Relaxed structures: Ti3TaPt2Al6

One point defect at a time was put into Ti3TaPt2Al6: Al vacancy (site 2 of 6); Ti-on-Al antisite (site 4 of 6); Ti vacancy (next to 10 Al and 2 Ti). The perfect cell has 24 atoms. Its lattice was held, and the atoms relaxed.

Ti3TaPt2Al6 (Imm2), relaxed in r2SCAN:
{"group": "Imm2", "cell": {"a": 3.915, "b": 3.956, "c": 24.182}, "sites": [["Al", "2a", 0, 0, 0.2478], ["Al", "2a", 0, 0, 0.4182], ["Al", "2a", 0, 0, 0.5821], ["Al", "2a", 0, 0, 0.7492], ["Al", "2b", 0, 0.5, 0.5005], ["Al", "2b", 0, 0.5, 0.8358], ["Pt", "2b", 0, 0.5, 0.6699], ["Pt", "2b", 0, 0.5, 0.997], ["Ta", "2b", 0, 0.5, 0.1682], ["Ti", "2a", 0, 0, 0.0829], ["Ti", "2a", 0, 0, 0.9186], ["Ti", "2b", 0, 0.5, 0.3299]]}

Ti3TaPt2Al6 (Imm2), relaxed in PBEsol:
{"group": "Imm2", "cell": {"a": 3.894, "b": 3.935, "c": 24.168}, "sites": [["Al", "2a", 0, 0, 0.248], ["Al", "2a", 0, 0, 0.4181], ["Al", "2a", 0, 0, 0.5821], ["Al", "2a", 0, 0, 0.7492], ["Al", "2b", 0, 0.5, 0.5008], ["Al", "2b", 0, 0.5, 0.836], ["Pt", "2b", 0, 0.5, 0.6695], ["Pt", "2b", 0, 0.5, 0.9966], ["Ta", "2b", 0, 0.5, 0.168], ["Ti", "2a", 0, 0, 0.0831], ["Ti", "2a", 0, 0, 0.9185], ["Ti", "2b", 0, 0.5, 0.33]]}

A neutral Al vacancy (site 2 of 6) in Ti3TaPt2Al6 (Imm2), 24-atom cell, relaxed in r2SCAN:
23
Lattice="3.9558 -3.9152 0 -3.9558 -3.9152 0 -1.9779 -1.9576 -12.0908" pbc="T T T"
Al -1.977 -7.802 -12.07
Al -1.979 -3.943 -12.07
Al -3.956 -3.915 -10.081
Al 0 -3.915 -10.081
Ti -1.978 -1.958 -10.134
Ti -1.978 -5.873 -10.046
Pt -1.977 -7.774 -8.024
Ta -4.161 -5.872 -7.974
Ta 0.205 -5.874 -7.974
Pt -1.978 -3.972 -8.024
Al -1.978 -5.873 -6.164
Al -3.956 -3.915 -6.056
Al 0 -3.915 -6.057
Ti -0.056 -5.874 -4.099
Ti 0.056 -1.957 -4.099
Al 1.979 -3.96 -3.999
Al -1.979 -3.871 -3.999
Al -1.978 -5.873 -1.979
Ti 0 -3.915 -1.973
Al -1.978 -1.958 -2.006
Ti -3.956 -3.915 -1.95
Pt -1.969 -3.911 -0.071
Pt 1.969 -3.92 -0.071

A neutral Al vacancy (site 2 of 6) in Ti3TaPt2Al6 (Imm2), 24-atom cell, relaxed in PBEsol:
23
Lattice="3.935 -3.8936 0 -3.935 -3.8936 0 -1.9675 -1.9468 -12.0842" pbc="T T T"
Al -1.968 -7.766 -12.057
Al -1.967 -3.915 -12.057
Al -3.935 -3.894 -10.078
Al 0 -3.894 -10.078
Ti -1.967 -1.947 -10.113
Ti -1.967 -5.84 -10.043
Pt -1.968 -7.73 -8.02
Ta -4.132 -5.838 -7.979
Ta 0.197 -5.842 -7.979
Pt -1.967 -3.951 -8.02
Al -1.967 -5.84 -6.154
Al -3.935 -3.894 -6.053
Al 0 -3.894 -6.055
Ti -0.064 -5.84 -4.085
Ti 0.064 -1.947 -4.085
Al 1.968 -3.949 -3.999
Al -1.968 -3.839 -3.999
Al -1.967 -5.84 -1.978
Ti -3.935 -3.894 -1.953
Ti 0 -3.894 -1.971
Al -1.967 -1.947 -2.001
Pt -1.959 -3.889 -0.081
Pt 1.959 -3.898 -0.081

A neutral Ti-on-Al antisite (site 4 of 6) in Ti3TaPt2Al6 (Imm2), 24-atom cell, relaxed in r2SCAN:
24
Lattice="3.9558 -3.9152 0 -3.9558 -3.9152 0 -1.9779 -1.9576 -12.0908" pbc="T T T"
Al -1.978 -7.83 -12.076
Al -1.978 -3.915 -12.078
Al -0.014 -7.827 -10.121
Ti -1.997 -5.851 -10.088
Al 0.014 -3.918 -10.121
Ti -1.959 -1.98 -10.088
Ta 0 -5.873 -8.064
Pt -1.978 -7.83 -8.01
Ta -3.956 -5.873 -8.05
Pt -1.978 -3.915 -7.916
Al -0.016 -7.828 -6.073
Al -1.976 -5.884 -6.1
Al 1.976 -5.861 -6.1
Al 0.016 -3.918 -6.073
Ti 0 -5.873 -4.087
Ti 0 -1.958 -4.086
Al -1.978 -3.915 -3.956
Ti 1.978 -3.915 -3.949
Ti -0.049 -7.831 -1.98
Al -1.977 -5.837 -1.969
Ti 0.049 -3.915 -1.98
Al -1.979 -1.993 -1.969
Pt -1.978 -3.915 -0.096
Pt 1.978 -3.915 -0.058

A neutral Ti-on-Al antisite (site 4 of 6) in Ti3TaPt2Al6 (Imm2), 24-atom cell, relaxed in PBEsol:
24
Lattice="3.935 -3.8936 0 -3.935 -3.8936 0 -1.9675 -1.9468 -12.0842" pbc="T T T"
Al -1.967 -7.787 -12.069
Al -1.967 -3.894 -12.071
Al -0.012 -7.784 -10.114
Ti -1.992 -5.821 -10.077
Al 0.012 -3.897 -10.114
Ti -1.943 -1.966 -10.077
Ta 0 -5.84 -8.062
Pt -1.967 -7.787 -8.01
Ta -3.935 -5.84 -8.05
Pt -1.967 -3.894 -7.929
Al -0.018 -7.784 -6.066
Al -1.966 -5.852 -6.092
Al 1.966 -5.829 -6.092
Al 0.018 -3.896 -6.066
Ti 0 -5.84 -4.08
Ti 0 -1.947 -4.081
Al -1.967 -3.894 -3.952
Ti 1.967 -3.894 -3.948
Ti -0.061 -7.788 -1.987
Al -1.967 -5.803 -1.97
Ti 0.061 -3.893 -1.987
Al -1.968 -1.984 -1.97
Pt -1.967 -3.894 -0.105
Pt 1.967 -3.894 -0.04

A neutral Ti vacancy (next to 10 Al and 2 Ti) in Ti3TaPt2Al6 (Imm2), 24-atom cell, relaxed in r2SCAN:
23
Lattice="3.9558 -3.9152 0 -3.9558 -3.9152 0 -1.9779 -1.9576 -12.0908" pbc="T T T"
Al -1.978 -3.915 -12.084
Ti -1.979 -5.872 -10.09
Al -3.954 -3.92 -10.108
Al -0.002 -3.911 -10.108
Ti -1.977 -1.959 -10.09
Pt -1.978 -7.83 -8.022
Ta -3.956 -5.873 -8.019
Ta 0 -5.873 -8.001
Pt -1.978 -3.915 -8.017
Al -1.972 -5.873 -6.082
Al 1.972 -5.873 -6.082
Al -0.001 -7.797 -6.017
Al 0.001 -3.949 -6.017
Ti 0 -1.958 -4.144
Al -1.978 -3.915 -4.009
Al 1.978 -3.915 -4.008
Ti 0.001 -7.817 -2
Al -2.01 -5.874 -1.957
Ti -0.001 -3.929 -2
Al -1.946 -1.956 -1.957
Al 0 -5.873 -0.015
Pt -1.978 -3.915 -0.036
Pt 1.978 -3.915 -0.026

A neutral Ti vacancy (next to 10 Al and 2 Ti) in Ti3TaPt2Al6 (Imm2), 24-atom cell, relaxed in PBEsol:
23
Lattice="3.935 -3.8936 0 -3.935 -3.8936 0 -1.9675 -1.9468 -12.0842" pbc="T T T"
Al -1.967 -3.894 -12.074
Ti -1.97 -5.841 -10.083
Al -3.933 -3.896 -10.102
Al -0.002 -3.891 -10.102
Ti -1.965 -1.947 -10.083
Pt -1.967 -7.787 -8.028
Ta -3.935 -5.84 -8.022
Ta 0 -5.84 -7.997
Pt -1.967 -3.894 -8.025
Al -1.963 -5.84 -6.075
Al 1.963 -5.84 -6.075
Al -0.001 -7.756 -6.016
Al 0.001 -3.925 -6.016
Ti 0 -1.947 -4.136
Al -1.967 -3.894 -4.001
Al 1.967 -3.894 -4
Ti 0 -7.784 -1.991
Al -1.994 -5.841 -1.959
Ti 0 -3.897 -1.991
Al -1.941 -1.946 -1.959
Al 0 -5.84 -0.012
Pt -1.967 -3.894 -0.042
Pt 1.967 -3.894 -0.03
